Relaxed structures: Pd

Films of Pd with (001) faces were cut to different thicknesses. Each has the bulk's composition, and bare surfaces. The in-plane lattice was held at the bulk's, and all atoms relaxed.

The (001) surface of Pd (Fm-3m), 9.9 Å film, relaxed in PBE (VASP):
5
Lattice="2.787 0 0 0 2.787 0 0 0 20.8811" pbc="T T F"
Pd 1.393 1.393 6.539
Pd 0 0 8.478
Pd 1.393 1.393 10.441
Pd 0 0 12.403
Pd 1.393 1.393 14.342
